Relaxed structures: Ga2Al4As5Sb

In Ga2Al4As5Sb, one Ga atom in 8 (next to 4 As) was replaced by B, Si or Zn. All runs used one cell of 48 atoms, in which the atoms and the lattice relaxed.

Ga2Al4As5Sb (R3), relaxed in r2SCAN+rVV10:
{"group": "R3", "cell": {"a": 7.008, "c": 20.007}, "sites": [["Al", "3a", 0, 0, 0.5022], ["Al", "9b", 0.0211, 0.6841, 0.9981], ["As", "3a", 0, 0, 0.0401], ["As", "3a", 0, 0, 0.378], ["As", "9b", 0.0049, 0.6678, 0.875], ["Ga", "3a", 0, 0, 0.1638], ["Ga", "3a", 0, 0, 0.8371], ["Sb", "3a", 0, 0, 0.7074]]}

Ga2Al4As5Sb (R3), relaxed in r2SCAN0:
{"group": "R3", "cell": {"a": 6.998, "c": 19.968}, "sites": [["Al", "3a", 0, 0, 0.5022], ["Al", "9b", 0.0205, 0.6837, 0.9981], ["As", "3a", 0, 0, 0.0402], ["As", "3a", 0, 0, 0.3778], ["As", "9b", 0.0048, 0.6679, 0.875], ["Ga", "3a", 0, 0, 0.164], ["Ga", "3a", 0, 0, 0.8371], ["Sb", "3a", 0, 0, 0.7074]]}

B substituting for Ga (next to 4 As) in Ga2Al4As5Sb (R3), 1 in 8, relaxed in r2SCAN:
{"group": "R3", "cell": {"a": 13.971, "c": 19.93}, "sites": [["Al", "3a", 0, 0, 0.5038], ["Al", "9b", 0.0012, 0.1777, 0.6647], ["Al", "9b", 0.0018, 0.6777, 0.6647], ["Al", "9b", 0.0095, 0.1615, 0.3284], ["Al", "9b", 0.1656, 0.0106, 0.0015], ["Al", "9b", 0.1681, 0.8296, 0.8363], ["As", "3a", 0, 0, 0.0543], ["As", "3a", 0, 0, 0.3799], ["As", "9b", 0.0003, 0.5001, 0.3786], ["As", "9b", 0.0004, 0.1458, 0.2035], ["As", "9b", 0.0013, 0.6643, 0.2081], ["As", "9b", 0.0018, 0.5002, 0.0395], ["As", "9b", 0.1632, 0.4949, 0.2082], ["As", "9b", 0.1653, 0.4985, 0.5437], ["B", "3a", 0, 0, 0.1647], ["Ga", "3a", 0, 0, 0.837], ["Ga", "9b", 0.0066, 0.504, 0.8355], ["Ga", "9b", 0.1653, 0.3334, 0.4973], ["Sb", "3a", 0, 0, 0.7068], ["Sb", "9b", 0.1669, 0.3351, 0.0385]]}

B substituting for Ga (next to 4 As) in Ga2Al4As5Sb (R3), 1 in 8, relaxed in PBEsol:
{"group": "R3", "cell": {"a": 13.944, "c": 19.882}, "sites": [["Al", "3a", 0, 0, 0.505], ["Al", "9b", 0.0014, 0.1783, 0.6647], ["Al", "9b", 0.0021, 0.6783, 0.6648], ["Al", "9b", 0.0099, 0.161, 0.3279], ["Al", "9b", 0.1655, 0.011, 0.0017], ["Al", "9b", 0.1684, 0.8295, 0.8374], ["As", "3a", 0, 0, 0.0551], ["As", "3a", 0, 0, 0.3809], ["As", "9b", 0.0003, 0.5, 0.3795], ["As", "9b", 0.0007, 0.1447, 0.203], ["As", "9b", 0.0018, 0.6642, 0.2079], ["As", "9b", 0.002, 0.5003, 0.0394], ["As", "9b", 0.1626, 0.494, 0.208], ["As", "9b", 0.1657, 0.4985, 0.5437], ["B", "3a", 0, 0, 0.1643], ["Ga", "3a", 0, 0, 0.8365], ["Ga", "9b", 0.0072, 0.5043, 0.8351], ["Ga", "9b", 0.1651, 0.3334, 0.497], ["Sb", "3a", 0, 0, 0.7061], ["Sb", "9b", 0.1669, 0.3354, 0.0378]]}

B substituting for Ga (next to 4 As) in Ga2Al4As5Sb (R3), 1 in 8, relaxed in r2SCAN+rVV10:
{"group": "R3", "cell": {"a": 13.927, "c": 19.879}, "sites": [["Al", "3a", 0, 0, 0.504], ["Al", "9b", 0.0013, 0.1779, 0.6647], ["Al", "9b", 0.0019, 0.6779, 0.6647], ["Al", "9b", 0.0096, 0.1615, 0.3283], ["Al", "9b", 0.1655, 0.0107, 0.0015], ["Al", "9b", 0.1681, 0.8297, 0.8365], ["As", "3a", 0, 0, 0.0544], ["As", "3a", 0, 0, 0.3802], ["As", "9b", 0.0003, 0.5, 0.3788], ["As", "9b", 0.0004, 0.1458, 0.2034], ["As", "9b", 0.0014, 0.6642, 0.208], ["As", "9b", 0.0018, 0.5002, 0.0395], ["As", "9b", 0.163, 0.4947, 0.2082], ["As", "9b", 0.1654, 0.4985, 0.5437], ["B", "3a", 0, 0, 0.1645], ["Ga", "3a", 0, 0, 0.8369], ["Ga", "9b", 0.0067, 0.5039, 0.8355], ["Ga", "9b", 0.1653, 0.3334, 0.4972], ["Sb", "3a", 0, 0, 0.7067], ["Sb", "9b", 0.1669, 0.3352, 0.0385]]}

B substituting for Ga (next to 4 As) in Ga2Al4As5Sb (R3), 1 in 8, relaxed in r2SCAN0:
{"group": "R3", "cell": {"a": 13.907, "c": 19.839}, "sites": [["Al", "3a", 0, 0, 0.5038], ["Al", "9b", 0.0011, 0.1776, 0.6647], ["Al", "9b", 0.0017, 0.6775, 0.6647], ["Al", "9b", 0.0093, 0.1616, 0.3283], ["Al", "9b", 0.1655, 0.0105, 0.0015], ["Al", "9b", 0.1681, 0.8296, 0.8363], ["As", "3a", 0, 0, 0.0544], ["As", "3a", 0, 0, 0.3799], ["As", "9b", 0.0003, 0.5001, 0.3785], ["As", "9b", 0.0006, 0.146, 0.2034], ["As", "9b", 0.0014, 0.6643, 0.208], ["As", "9b", 0.0018, 0.5003, 0.0397], ["As", "9b", 0.1631, 0.4948, 0.2081], ["As", "9b", 0.1654, 0.4986, 0.5436], ["B", "3a", 0, 0, 0.1647], ["Ga", "3a", 0, 0, 0.837], ["Ga", "9b", 0.0066, 0.5039, 0.8355], ["Ga", "9b", 0.1653, 0.3335, 0.4974], ["Sb", "3a", 0, 0, 0.7069], ["Sb", "9b", 0.1669, 0.3351, 0.0386]]}

Si substituting for Ga (next to 4 As) in Ga2Al4As5Sb (R3), 1 in 8, relaxed in r2SCAN:
{"group": "R3", "cell": {"a": 14.069, "c": 20.06}, "sites": [["Al", "3a", 0, 0, 0.5025], ["Al", "9b", 0.0003, 0.5017, 0.5021], ["Al", "9b", 0.0015, 0.1772, 0.6646], ["Al", "9b", 0.0017, 0.6775, 0.6648], ["Al", "9b", 0.0089, 0.1646, 0.3317], ["Al", "9b", 0.1691, 0.0102, 0.9984], ["As", "3a", 0, 0, 0.042], ["As", "3a", 0, 0, 0.3781], ["As", "9b", 0.0001, 0.1625, 0.2079], ["As", "9b", 0.0002, 0.5, 0.3779], ["As", "9b", 0.0002, 0.4999, 0.0399], ["As", "9b", 0.0009, 0.6641, 0.2084], ["As", "9b", 0.0011, 0.1692, 0.5416], ["As", "9b", 0.1664, 0.4984, 0.5421], ["Ga", "3a", 0, 0, 0.8371], ["Ga", "9b", 0.1657, 0.3334, 0.4972], ["Ga", "9b", 0.1658, 0.8323, 0.17], ["Sb", "3a", 0, 0, 0.707], ["Sb", "9b", 0.1666, 0.8328, 0.0402], ["Si", "3a", 0, 0, 0.1647]]}

Si substituting for Ga (next to 4 As) in Ga2Al4As5Sb (R3), 1 in 8, relaxed in PBEsol:
{"group": "R3", "cell": {"a": 14.045, "c": 20.012}, "sites": [["Al", "3a", 0, 0, 0.5033], ["Al", "9b", 0.0003, 0.5019, 0.5029], ["Al", "9b", 0.0018, 0.1777, 0.6645], ["Al", "9b", 0.0019, 0.678, 0.6649], ["Al", "9b", 0.0093, 0.1642, 0.3315], ["Al", "9b", 0.1694, 0.0107, 0.9987], ["As", "3a", 0, 0, 0.0426], ["As", "3a", 0, 0, 0.3788], ["As", "9b", 0.0002, 0.4998, 0.0399], ["As", "9b", 0.0003, 0.5001, 0.3787], ["As", "9b", 0.0005, 0.1622, 0.2075], ["As", "9b", 0.0011, 0.1698, 0.5414], ["As", "9b", 0.0015, 0.664, 0.2083], ["As", "9b", 0.1668, 0.4984, 0.5421], ["Ga", "3a", 0, 0, 0.8369], ["Ga", "9b", 0.1656, 0.8323, 0.1696], ["Ga", "9b", 0.1657, 0.3336, 0.497], ["Sb", "3a", 0, 0, 0.7065], ["Sb", "9b", 0.1666, 0.8327, 0.0396], ["Si", "3a", 0, 0, 0.1646]]}

Si substituting for Ga (next to 4 As) in Ga2Al4As5Sb (R3), 1 in 8, relaxed in r2SCAN+rVV10:
{"group": "R3", "cell": {"a": 14.024, "c": 20.006}, "sites": [["Al", "3a", 0, 0, 0.5027], ["Al", "9b", 0.0003, 0.5017, 0.5022], ["Al", "9b", 0.0016, 0.1774, 0.6645], ["Al", "9b", 0.0018, 0.6777, 0.6648], ["Al", "9b", 0.009, 0.1645, 0.3316], ["Al", "9b", 0.1692, 0.0104, 0.9984], ["As", "3a", 0, 0, 0.0421], ["As", "3a", 0, 0, 0.3783], ["As", "9b", 0.0002, 0.5, 0.3782], ["As", "9b", 0.0002, 0.1625, 0.2078], ["As", "9b", 0.0002, 0.4999, 0.0399], ["As", "9b", 0.0011, 0.6641, 0.2084], ["As", "9b", 0.0011, 0.1694, 0.5416], ["As", "9b", 0.1665, 0.4984, 0.5421], ["Ga", "3a", 0, 0, 0.8371], ["Ga", "9b", 0.1657, 0.3334, 0.4971], ["Ga", "9b", 0.1658, 0.8324, 0.1699], ["Sb", "3a", 0, 0, 0.7069], ["Sb", "9b", 0.1666, 0.8328, 0.0402], ["Si", "3a", 0, 0, 0.1646]]}

Zn substituting for Ga (next to 4 As) in Ga2Al4As5Sb (R3), 1 in 8, relaxed in r2SCAN:
{"group": "R3", "cell": {"a": 14.049, "c": 20.064}, "sites": [["Al", "3a", 0, 0, 0.5013], ["Al", "9b", 0.0019, 0.6768, 0.6649], ["Al", "9b", 0.002, 0.1774, 0.6647], ["Al", "9b", 0.0085, 0.1657, 0.3304], ["Al", "9b", 0.1659, 0.3348, 0.8357], ["Al", "9b", 0.1663, 0.0103, 0.9975], ["As", "3a", 0, 0, 0.0409], ["As", "3a", 0, 0, 0.3771], ["As", "9b", 0.0001, 0.5001, 0.0405], ["As", "9b", 0.0004, 0.6657, 0.2084], ["As", "9b", 0.0005, 0.1643, 0.2084], ["As", "9b", 0.0023, 0.1687, 0.5416], ["As", "9b", 0.1667, 0.3341, 0.711], ["As", "9b", 0.1672, 0.4982, 0.5412], ["Ga", "3a", 0, 0, 0.8372], ["Ga", "9b", 0.0012, 0.4991, 0.8382], ["Ga", "9b", 0.1661, 0.8327, 0.4976], ["Sb", "3a", 0, 0, 0.7074], ["Sb", "9b", 0.0006, 0.4999, 0.7081], ["Zn", "3a", 0, 0, 0.1636]]}

Zn substituting for Ga (next to 4 As) in Ga2Al4As5Sb (R3), 1 in 8, relaxed in PBEsol:
{"group": "R3", "cell": {"a": 14.024, "c": 20.02}, "sites": [["Al", "3a", 0, 0, 0.5019], ["Al", "9b", 0.0022, 0.6771, 0.6648], ["Al", "9b", 0.0022, 0.1778, 0.6647], ["Al", "9b", 0.0085, 0.1654, 0.3303], ["Al", "9b", 0.166, 0.335, 0.8364], ["Al", "9b", 0.1664, 0.0106, 0.9975], ["As", "3a", 0, 0, 0.0414], ["As", "3a", 0, 0, 0.3777], ["As", "9b", 0.0002, 0.5002, 0.0405], ["As", "9b", 0.0007, 0.6657, 0.2082], ["As", "9b", 0.0008, 0.1634, 0.2081], ["As", "9b", 0.0023, 0.1691, 0.5415], ["As", "9b", 0.1668, 0.3343, 0.7117], ["As", "9b", 0.1675, 0.4981, 0.541], ["Ga", "3a", 0, 0, 0.837], ["Ga", "9b", 0.0013, 0.4991, 0.8381], ["Ga", "9b", 0.1661, 0.8327, 0.4974], ["Sb", "3a", 0, 0, 0.707], ["Sb", "9b", 0.0006, 0.4999, 0.7078], ["Zn", "3a", 0, 0, 0.1634]]}

Zn substituting for Ga (next to 4 As) in Ga2Al4As5Sb (R3), 1 in 8, relaxed in r2SCAN+rVV10:
{"group": "R3", "cell": {"a": 14.004, "c": 20.012}, "sites": [["Al", "3a", 0, 0, 0.5014], ["Al", "9b", 0.002, 0.677, 0.6648], ["Al", "9b", 0.002, 0.1776, 0.6646], ["Al", "9b", 0.0085, 0.1656, 0.3303], ["Al", "9b", 0.166, 0.3348, 0.8358], ["Al", "9b", 0.1664, 0.0104, 0.9975], ["As", "3a", 0, 0, 0.041], ["As", "3a", 0, 0, 0.3773], ["As", "9b", 0.0001, 0.5001, 0.0406], ["As", "9b", 0.0005, 0.6656, 0.2083], ["As", "9b", 0.0006, 0.1641, "5/24"], ["As", "9b", 0.0023, 0.1688, 0.5416], ["As", "9b", 0.1667, 0.3342, 0.7112], ["As", "9b", 0.1673, 0.4981, 0.5412], ["Ga", "3a", 0, 0, 0.8372], ["Ga", "9b", 0.0012, 0.4991, 0.8382], ["Ga", "9b", 0.1662, 0.8327, 0.4975], ["Sb", "3a", 0, 0, 0.7074], ["Sb", "9b", 0.0006, 0.4999, 0.7081], ["Zn", "3a", 0, 0, 0.1635]]}
